Relaxed structures: RbKS3

Films of RbKS3 with (100) faces were cut to different thicknesses. Each has the bulk's composition, and bare surfaces. Indices refer to the conventional cell of the ordered crystal (Cmc21). The in-plane lattice was held at the bulk's, and all atoms relaxed.

RbKS3 (Cmc21), relaxed in r2SCAN (VASP):
{"group": "Cmc2_1", "cell": {"a": 7.518, "b": 10.024, "c": 7.634}, "sites": [["K", "4a", 0, 0.105, 0.3848], ["Rb", "4a", 0, 0.4332, 0.1638], ["S", "4a", 0, 0.2055, 0.844], ["S", "8b", 0.221, 0.1634, 0.999]]}

The (100) surface of RbKS3 (Cmc21), 7.4 Å film, relaxed in r2SCAN (VASP):
20
Lattice="7.6336 0 0 0 10.0259 0 0 0 20.0018" pbc="T T F"
S 0.08 3.153 6.595
S 3.897 6.873 6.595
K 2.89 4.156 7.953
K 6.706 5.87 7.953
S 6.47 2.791 8.195
S 2.653 7.235 8.195
Rb 1.236 0.589 8.257
Rb 5.053 9.437 8.257
S 7.574 3.247 9.923
S 3.757 6.779 9.923
S 3.757 1.766 10.079
S 7.574 8.26 10.079
Rb 5.053 4.424 11.744
Rb 1.236 5.602 11.744
S 2.653 2.222 11.807
S 6.47 7.804 11.807
K 6.706 0.857 12.048
K 2.89 9.169 12.048
S 3.897 1.86 13.406
S 0.08 8.166 13.406

The (100) surface of RbKS3 (Cmc21), 7.4 Å film, relaxed in PBEsol (VASP):
20
Lattice="7.4766 0 0 0 10.005 0 0 0 20.0018" pbc="T T F"
S 0.052 3.145 6.65
S 3.79 6.86 6.65
K 2.83 4.158 7.976
K 6.568 5.847 7.976
Rb 1.212 0.629 8.283
S 6.308 2.796 8.275
S 2.569 7.208 8.275
Rb 4.951 9.376 8.283
S 3.734 1.78 10.027
S 7.472 3.223 9.975
S 3.734 6.782 9.975
S 7.472 8.225 10.027
S 2.569 2.206 11.727
Rb 4.951 4.373 11.719
Rb 1.212 5.632 11.719
S 6.308 7.799 11.727
K 6.568 0.844 12.025
K 2.83 9.161 12.025
S 3.79 1.857 13.352
S 0.052 8.148 13.352

The (100) surface of RbKS3 (Cmc21), 11.0 Å film, relaxed in r2SCAN (VASP):
30
Lattice="7.6336 0 0 0 10.0259 0 0 0 23.6843" pbc="T T F"
S 0.111 3.112 6.496
S 3.928 6.914 6.496
K 2.894 4.168 7.923
K 6.711 5.858 7.923
S 6.514 2.774 8.109
S 2.697 7.252 8.109
Rb 1.271 0.6 8.227
Rb 5.087 9.426 8.227
S 7.593 3.334 9.813
S 3.776 6.692 9.813
S 3.766 1.704 10.18
S 7.583 8.322 10.18
K 6.681 1.041 11.842
S 2.553 2.083 11.842
Rb 5.036 4.382 11.842
Rb 1.22 5.644 11.842
S 6.37 7.942 11.842
K 2.864 8.985 11.842
S 3.766 1.704 13.504
S 7.583 8.322 13.504
S 7.593 3.334 13.871
S 3.776 6.692 13.871
Rb 1.271 0.6 15.457
Rb 5.087 9.426 15.457
S 6.514 2.774 15.575
S 2.697 7.252 15.575
K 2.894 4.168 15.761
K 6.711 5.858 15.761
S 0.111 3.112 17.189
S 3.928 6.914 17.189

The (100) surface of RbKS3 (Cmc21), 11.0 Å film, relaxed in PBEsol (VASP):
30
Lattice="7.4766 0 0 0 10.005 0 0 0 23.6843" pbc="T T F"
S 0.091 3.109 6.591
S 3.829 6.896 6.591
K 2.84 4.17 8.008
K 6.578 5.834 8.008
S 6.358 2.775 8.225
S 2.619 7.23 8.225
Rb 1.234 0.629 8.292
Rb 4.972 9.376 8.292
S 0.007 3.311 9.907
S 3.745 6.694 9.907
S 3.703 1.711 10.184
S 7.441 8.294 10.184
K 6.544 1.009 11.842
S 2.467 2.085 11.842
Rb 4.933 4.326 11.842
Rb 1.195 5.679 11.842
S 6.206 7.92 11.842
K 2.806 8.996 11.842
S 3.703 1.711 13.5
S 7.441 8.294 13.5
S 0.007 3.311 13.777
S 3.745 6.694 13.777
Rb 1.234 0.629 15.393
Rb 4.972 9.376 15.393
S 6.358 2.775 15.46
S 2.619 7.23 15.46
K 2.84 4.17 15.676
K 6.578 5.834 15.676
S 0.091 3.109 17.093
S 3.829 6.896 17.093

The (100) surface of RbKS3 (Cmc21), 14.7 Å film, relaxed in r2SCAN (VASP):
40
Lattice="7.6336 0 0 0 10.0259 0 0 0 27.3667" pbc="T T F"
S 0.111 3.116 6.464
S 3.928 6.91 6.464
K 2.9 4.164 7.873
K 6.717 5.862 7.873
S 6.521 2.781 8.083
S 2.704 7.245 8.083
Rb 1.285 0.607 8.188
Rb 5.101 9.419 8.188
S 7.607 3.348 9.782
S 3.79 6.678 9.782
S 3.792 1.725 10.096
S 7.609 8.301 10.096
K 6.715 1.053 11.831
S 2.579 2.074 11.762
Rb 5.039 4.37 11.798
Rb 1.222 5.656 11.798
S 6.396 7.952 11.762
K 2.898 8.973 11.831
S 3.766 1.638 13.42
S 7.583 8.388 13.42
S 7.583 3.375 13.947
S 3.766 6.651 13.947
K 2.898 3.96 15.536
K 6.715 6.066 15.536
Rb 1.222 0.643 15.569
S 6.396 2.939 15.604
S 2.579 7.087 15.604
Rb 5.039 9.383 15.569
S 7.609 3.288 17.271
S 3.792 6.738 17.271
S 3.79 1.665 17.585
S 7.607 8.361 17.585
Rb 5.101 4.406 19.179
Rb 1.285 5.62 19.179
S 2.704 2.232 19.284
S 6.521 7.794 19.284
K 6.717 0.849 19.494
K 2.9 9.177 19.494
S 3.928 1.897 20.903
S 0.111 8.128 20.903

The (100) surface of RbKS3 (Cmc21), 14.7 Å film, relaxed in PBEsol (VASP):
40
Lattice="7.4766 0 0 0 10.005 0 0 0 27.3667" pbc="T T F"
S 0.09 3.11 6.598
S 3.828 6.895 6.598
K 2.845 4.171 7.998
K 6.583 5.834 7.998
S 6.362 2.78 8.237
S 2.624 7.225 8.237
Rb 1.251 0.635 8.285
Rb 4.989 9.37 8.285
S 0.021 3.321 9.914
S 3.759 6.684 9.914
S 3.739 1.734 10.129
S 0.001 8.271 10.129
S 2.501 2.076 11.786
Rb 4.932 4.323 11.844
Rb 1.194 5.682 11.844
S 6.239 7.929 11.786
K 6.574 1.024 11.874
K 2.836 8.981 11.874
S 3.696 1.65 13.448
S 7.434 8.355 13.448
S 7.434 3.353 13.919
S 3.696 6.652 13.919
Rb 1.194 0.68 15.523
K 2.836 3.979 15.493
K 6.574 6.026 15.493
Rb 4.932 9.325 15.523
S 6.239 2.926 15.58
S 2.501 7.079 15.58
S 0.001 3.269 17.238
S 3.739 6.736 17.238
S 3.759 1.681 17.453
S 0.021 8.324 17.453
S 2.624 2.222 19.13
Rb 4.989 4.367 19.081
Rb 1.251 5.637 19.081
S 6.362 7.783 19.13
K 6.583 0.832 19.369
K 2.845 9.173 19.369
S 3.828 1.892 20.768
S 0.09 8.113 20.768
